Relaxed structures: Ta2NbN3

In Ta2NbN3, every N atom was replaced by C or P. Each began in the structure of Ta2NbN3, and the atoms and the lattice relaxed within its symmetry.

Ta2NbC3 (P-6m2), held on the lattice of Ta2NbN3, relaxed in PBE (GPAW):
{"group": "P-6m2", "cell": {"a": 2.952, "c": 8.677}, "sites": [["C", "1e", "2/3", "1/3", 0], ["C", "2i", "2/3", "1/3", 0.3335], ["Nb", "1b", 0, 0, 0.5], ["Ta", "2g", 0, 0, 0.1669]]}
